Relaxed structures: ZnCl2

In ZnCl2, one Zn atom in 8 was replaced by Ga or Sb. All runs used one cell of 24 atoms, in which the atoms and the lattice relaxed.

Ga substituting for Zn in ZnCl2 (P42/nmc), 1 in 8, spin-polarized, relaxed in PBE+D3(BJ) (GPAW):
{"group": "I-4m2", "cell": {"a": 7.422, "c": 21.379}, "sites": [["Cl", "8i", 0, 0.247, 0.6875], ["Cl", "8i", 0, 0.252, 0.1865], ["Cl", "8i", 0, 0.2527, 0.4381], ["Cl", "8i", 0, 0.2617, 0.9302], ["Ga", "2a", 0, 0, 0], ["Zn", "2b", 0, 0, 0.5], ["Zn", "4f", 0, 0.5, 0.5027], ["Zn", "8h", 0.2491, 0.2509, 0.25]]}

Sb substituting for Zn in ZnCl2 (P42/nmc), 1 in 8, spin-polarized, relaxed in PBE+D3(BJ) (GPAW):
24
Lattice="-0.0455 7.4185 -0.0782 -7.374 0.0455 0.2539 3.2781 3.5675 10.8624" pbc="T T T"
Sb -0.718 0.612 0.093
Zn -3.468 3.691 0.092
Zn -4.106 7.181 0.213
Cl -1.462 3.837 1.162
Cl -5.321 3.703 1.406
Cl -5.984 7.326 1.497
Cl -2.516 7.166 1.86
Cl -0.299 5.471 4.133
Cl -0.28 1.785 4.158
Cl -4.006 1.808 4.334
Cl -4.039 5.449 4.319
Zn 1.534 9.192 5.434
Zn -2.106 5.494 5.544
Zn 1.547 5.467 5.491
Zn -2.13 9.219 5.503
Cl 1.566 7.347 6.796
Cl 1.587 3.631 6.859
Cl -2.026 3.662 6.918
Cl -2.049 7.371 6.853
Cl -3.659 5.695 9.394
Cl -3.82 9.325 9.406
Cl -0.344 9.085 9.576
Cl -0.121 5.204 9.841
Zn -3.781 7.58 10.742
